Trigonal Al4BN5 from first principles

This crystal was modelled from Al4BAs5 (R3m; itself made from AlAs by substitution) by replacing As by N.

Method
We optimised the atoms and lattice with plane-wave r2SCAN in our DFT code, keeping the symmetry. For comparison we relaxed it with the hybrid HSE06 (our DFT code) and PBEsol (our DFT code).

Computing times, on virtual CPUs of a shared AMD EPYC server
Method | k-points | One run
r2SCAN (our DFT code) | 10×10×10 | 91 s on 1 CPU
r2SCAN (VASP) | 10×10×10 | not given
PBEsol (our DFT code) | 10×10×10 | 55 s on 1 CPU
TM (VASP) | 10×10×10 | not given
HSE06 (our DFT code) | 10×10×10 | 52 s on 8 CPUs
One run is the wall time to compute the 10-atom cell from scratch, at fixed geometry with those k-points, plus any analysis of its bands, orbitals and charges, which differs between methods.

A machine-learned potential finds that this structure, once disturbed, distorts and gains at least 92 meV per atom.

Structure
The crystal is trigonal (R3m). Its primitive cell in extended XYZ format, in Å:
10
Lattice="-1.5029 2.6032 0 1.5029 2.6032 0 -1.5029 -0.8677 -12.2261" pbc="T T T"
B -1.503 0.868 -9.891
Al 0 1.735 -12.064
Al -1.503 2.603 -7.477
Al 0 1.735 -4.934
Al 0 3.471 -2.386
N -1.503 0.868 -11.41
N -1.503 2.603 -9.361
N 0 1.735 -6.808
N 0 3.471 -4.259
N -1.503 2.603 -1.711

Stability
At 0 K, PBEsol finds no imaginary vibration at the zone centre, though the machine-learned potential SevenNet-0 finds it unstable against strain.

Properties
Property | Method and value
Band gap (eV) | r2SCAN gives 3.57, HSE06 gives 4.18, PBEsol gives 2.91
Formation energy (eV/atom) | r2SCAN gives −1.350, HSE06 gives −1.235, PBEsol gives −1.229
Volume per atom (Å³) | r2SCAN gives 9.57, HSE06 gives 9.51, PBEsol gives 9.59
Harmonic-mean electron mass (m_e) | r2SCAN gives 0.390, HSE06 gives 0.378, PBEsol gives 0.384
Harmonic-mean hole mass (m_e) | r2SCAN gives 0.73, HSE06 gives 0.72, PBEsol gives 0.76

In r2SCAN the gap is indirect; the valence edge is mainly N p; the conduction edge is mainly Al p and N s.